Relaxed structures: AgGaS2

One point defect at a time was put into AgGaS2: S vacancy; Ga vacancy; Ag vacancy. The perfect cell has 32 atoms. Its lattice was held, and the atoms relaxed.

A neutral S vacancy in AgGaS2 (I-42d), 32-atom cell, relaxed in PBEsol (GPAW):
{"group": "C2", "cell": {"a": 11.335, "b": 11.335, "c": 11.997, "beta": 118.19}, "sites": [["Ag", "4c", 0.1254, 0.2391, 0.0976], ["Ag", "4c", 0.1882, 0.8237, 0.1216], ["Ag", "4c", 0.1939, 0.5767, 0.6284], ["Ag", "4c", 0.1995, 0.0595, 0.6356], ["Ga", "4c", 0.0521, 0.8237, 0.3627], ["Ga", "4c", 0.064, 0.3178, 0.3786], ["Ga", "4c", 0.0648, 0.5591, 0.8811], ["Ga", "4c", 0.0661, 0.0876, 0.8908], ["S", "2a", 0, 0.6772, 0], ["S", "2b", 0, 0.4352, 0.5], ["S", "2b", 0, 0.93, 0.5], ["S", "4c", 0.1035, 0.9527, 0.24], ["S", "4c", 0.1076, 0.4233, 0.2348], ["S", "4c", 0.1116, 0.194, 0.7483], ["S", "4c", 0.1213, 0.6924, 0.7651], ["S", "4c", 0.243, 0.7103, 0.4869], ["S", "4c", 0.2452, 0.9572, 0.9876]]}

A neutral Ga vacancy in AgGaS2 (I-42d), 32-atom cell, relaxed in PBEsol (GPAW):
{"group": "I-4", "cell": {"a": 8.015, "c": 21.147}, "sites": [["Ag", "4e", 0, 0, 0.252], ["Ag", "4f", 0, 0.5, 0.5112], ["Ag", "8g", 0.2398, 0.2528, 0.6229], ["Ga", "2a", 0, 0, 0], ["Ga", "2c", 0, 0.5, 0.25], ["Ga", "2d", 0, 0.5, 0.75], ["Ga", "8g", 0.2413, 0.7479, 0.6213], ["S", "8g", 0.0126, 0.7756, 0.5592], ["S", "8g", 0.0126, 0.7607, 0.0618], ["S", "8g", 0.0139, 0.2615, 0.8123], ["S", "8g", 0.0148, 0.2651, 0.3142]]}

A neutral Ag vacancy in AgGaS2 (I-42d), 32-atom cell, relaxed in PBEsol (GPAW):
{"group": "I-4", "cell": {"a": 8.015, "c": 21.147}, "sites": [["Ag", "2a", 0, 0, 0], ["Ag", "2b", 0, 0, 0.5], ["Ag", "2c", 0, 0.5, 0.25], ["Ag", "8g", 0.2388, 0.2524, 0.871], ["Ga", "4e", 0, 0, 0.2469], ["Ga", "4f", 0, 0.5, 0.001], ["Ga", "8g", 0.2453, 0.7511, 0.8726], ["S", "8g", 0.0117, 0.263, 0.064], ["S", "8g", 0.0123, 0.7657, 0.3129], ["S", "8g", 0.0145, 0.2647, 0.5626], ["S", "8g", 0.0192, 0.7514, 0.8065]]}
